Relaxed structures: PtNi2Si4

Films of PtNi2Si4 with (11-20) faces were cut to different thicknesses. Each has the bulk's composition, and bare surfaces. Indices refer to the conventional cell of the ordered crystal (R-3m). The in-plane lattice was held at the bulk's, and all atoms relaxed.

The (11-20) surface of PtNi2Si4 (R-3m), 3.7 Å film, relaxed in r2SCAN (VASP):
14
Lattice="8.4182 -0.0009 0 -1.5965 6.1471 0 0 0 14.8308" pbc="T T F"
Ni 5.096 2.441 6.383
Ni 1.726 3.705 6.383
Si 2.967 1.734 6.464
Si 3.855 4.413 6.464
Si 6.538 0.758 6.769
Pt -0.798 3.074 6.827
Si 0.284 5.388 6.769
Pt 0 0 8.004
Si 1.082 2.315 8.062
Si 5.74 3.831 8.062
Ni 2.524 0.632 8.447
Si 4.653 1.339 8.367
Si 2.168 4.807 8.367
Ni 4.297 5.514 8.447

The (11-20) surface of PtNi2Si4 (R-3m), 3.7 Å film, relaxed in PBEsol (VASP):
14
Lattice="8.4093 -0.0001 0 -1.5942 6.1382 0 0 0 14.8308" pbc="T T F"
Ni 5.098 2.448 6.387
Ni 1.717 3.69 6.387
Si 2.969 1.734 6.463
Si 3.846 4.404 6.463
Si 6.548 0.77 6.761
Pt -0.797 3.069 6.824
Si 0.267 5.368 6.761
Pt 0 0 8.007
Si 1.064 2.299 8.07
Si 5.751 3.839 8.07
Ni 2.514 0.621 8.443
Si 4.643 1.335 8.368
Si 2.172 4.803 8.368
Ni 4.301 5.517 8.443

The (11-20) surface of PtNi2Si4 (R-3m), 5.5 Å film, relaxed in r2SCAN (VASP):
21
Lattice="8.4182 -0.0009 0 -1.5965 6.1471 0 0 0 16.6615" pbc="T T F"
Si 2.973 1.863 6.45
Si 3.849 4.283 6.45
Ni 5.148 2.443 6.54
Ni 1.674 3.703 6.54
Si 6.705 0.823 6.702
Si 0.116 5.323 6.702
Pt -0.798 3.074 6.781
Pt 0 0 8.331
Ni 2.44 0.601 8.331
Si 4.582 1.233 8.331
Si 0.96 2.392 8.331
Si 5.862 3.755 8.331
Si 2.24 4.913 8.331
Ni 4.382 5.546 8.331
Pt -0.798 3.074 9.881
Si 6.705 0.823 9.96
Si 0.116 5.323 9.96
Ni 5.148 2.443 10.121
Ni 1.674 3.703 10.121
Si 2.973 1.863 10.212
Si 3.849 4.283 10.212

The (11-20) surface of PtNi2Si4 (R-3m), 5.5 Å film, relaxed in PBEsol (VASP):
21
Lattice="8.4093 -0.0001 0 -1.5942 6.1382 0 0 0 16.6615" pbc="T T F"
Si 2.967 1.854 6.447
Si 3.848 4.284 6.447
Ni 5.148 2.443 6.535
Ni 1.668 3.695 6.535
Si 6.711 0.82 6.697
Si 0.104 5.318 6.697
Pt -0.797 3.069 6.783
Pt 0 0 8.331
Ni 2.436 0.598 8.331
Si 4.582 1.239 8.331
Si 0.95 2.385 8.331
Si 5.865 3.753 8.331
Si 2.233 4.899 8.331
Ni 4.379 5.54 8.331
Pt -0.797 3.069 9.878
Si 6.711 0.82 9.964
Si 0.104 5.318 9.964
Ni 5.148 2.443 10.126
Ni 1.668 3.695 10.126
Si 2.967 1.854 10.215
Si 3.848 4.284 10.215

The (11-20) surface of PtNi2Si4 (R-3m), 7.3 Å film, relaxed in r2SCAN (VASP):
28
Lattice="8.4182 -0.0009 0 -1.5965 6.1471 0 0 0 18.4923" pbc="T T F"
Si 2.833 1.625 6.436
Si 3.989 4.521 6.436
Ni 5.038 2.456 6.476
Ni 1.783 3.69 6.476
Si 6.594 0.731 6.64
Si 0.228 5.416 6.64
Pt -0.798 3.074 6.69
Pt 0 0 8.221
Si 0.907 2.336 8.193
Si 5.915 3.81 8.193
Si 4.562 1.234 8.257
Si 2.26 4.913 8.257
Ni 2.434 0.527 8.512
Ni 4.388 5.619 8.512
Ni 5.186 2.546 9.98
Ni 1.636 3.6 9.98
Si 3.058 1.839 10.235
Si 3.763 4.307 10.235
Si 6.713 0.736 10.299
Pt -0.798 3.074 10.272
Si 0.108 5.41 10.299
Pt 0 0 11.803
Si 1.026 2.342 11.852
Si 5.796 3.804 11.852
Ni 2.582 0.616 12.016
Ni 4.24 5.53 12.016
Si 4.787 1.448 12.056
Si 2.034 4.699 12.056

The (11-20) surface of PtNi2Si4 (R-3m), 7.3 Å film, relaxed in PBEsol (VASP):
28
Lattice="8.4093 -0.0001 0 -1.5942 6.1382 0 0 0 18.4923" pbc="T T F"
Si 2.875 1.71 6.442
Si 3.941 4.428 6.442
Ni 5.097 2.441 6.495
Ni 1.718 3.697 6.495
Si 6.643 0.725 6.639
Si 0.173 5.413 6.639
Pt -0.797 3.069 6.706
Pt 0 0 8.243
Si 0.88 2.348 8.233
Si 5.936 3.79 8.233
Si 4.574 1.224 8.263
Si 2.241 4.914 8.263
Ni 2.426 0.558 8.483
Ni 4.39 5.58 8.483
Ni 5.187 2.511 10.01
Ni 1.628 3.627 10.01
Si 3.038 1.845 10.229
Pt -0.797 3.069 10.249
Si 3.777 4.293 10.229
Si 6.733 0.721 10.259
Si 0.082 5.417 10.259
Pt 0 0 11.787
Si 0.97 2.344 11.854
Si 5.845 3.794 11.854
Ni 2.515 0.628 11.997
Si 4.738 1.359 12.05
Si 2.078 4.779 12.05
Ni 4.3 5.51 11.997

The (11-20) surface of PtNi2Si4 (R-3m), 9.2 Å film, relaxed in r2SCAN (VASP):
35
Lattice="8.4182 -0.0009 0 -1.5965 6.1471 0 0 0 20.323" pbc="T T F"
Si 2.896 1.731 6.502
Ni 5.095 2.433 6.528
Ni 1.727 3.713 6.528
Si 3.926 4.415 6.502
Si 6.59 0.708 6.618
Si 0.232 5.438 6.618
Pt -0.798 3.074 6.756
Pt 0 0 8.138
Si 4.596 1.222 8.312
Si 0.906 2.391 8.268
Si 5.916 3.756 8.268
Si 2.226 4.925 8.312
Ni 2.42 0.568 8.53
Ni 4.402 5.578 8.53
Si 7.09 0.72 10.162
Si 3.019 1.926 10.162
Ni 5.203 2.461 10.162
Pt -0.798 3.074 10.162
Ni 1.619 3.686 10.162
Si 3.803 4.22 10.162
Si -0.268 5.426 10.162
Ni 2.42 0.568 11.793
Ni 4.402 5.578 11.793
Si 4.596 1.222 12.011
Si 2.226 4.925 12.011
Si 0.906 2.391 12.055
Si 5.916 3.756 12.055
Pt 0 0 12.185
Pt -0.798 3.074 13.567
Si 6.59 0.708 13.705
Si 0.232 5.438 13.705
Si 2.896 1.731 13.821
Ni 5.095 2.433 13.795
Ni 1.727 3.713 13.795
Si 3.926 4.415 13.821

The (11-20) surface of PtNi2Si4 (R-3m), 9.2 Å film, relaxed in PBEsol (VASP):
35
Lattice="8.4093 -0.0001 0 -1.5942 6.1382 0 0 0 20.323" pbc="T T F"
Si 2.9 1.74 6.504
Ni 5.102 2.436 6.532
Ni 1.713 3.702 6.532
Si 3.915 4.398 6.504
Si 6.604 0.721 6.62
Si 0.211 5.418 6.62
Pt -0.797 3.069 6.76
Pt 0 0 8.137
Si 4.597 1.222 8.316
Si 0.89 2.384 8.283
Si 5.925 3.754 8.283
Si 2.218 4.916 8.316
Ni 2.413 0.568 8.526
Ni 4.402 5.57 8.526
Si 7.079 0.719 10.162
Si 3.007 1.921 10.162
Ni 5.201 2.453 10.162
Pt -0.797 3.069 10.162
Ni 1.614 3.685 10.162
Si 3.808 4.217 10.162
Si -0.264 5.419 10.162
Ni 2.413 0.568 11.797
Ni 4.402 5.57 11.797
Si 4.597 1.222 12.007
Si 0.89 2.384 12.04
Si 5.925 3.754 12.04
Si 2.218 4.916 12.007
Pt 0 0 12.186
Pt -0.797 3.069 13.563
Si 6.604 0.721 13.703
Si 0.211 5.418 13.703
Si 2.9 1.74 13.819
Ni 5.102 2.436 13.791
Ni 1.713 3.702 13.791
Si 3.915 4.398 13.819
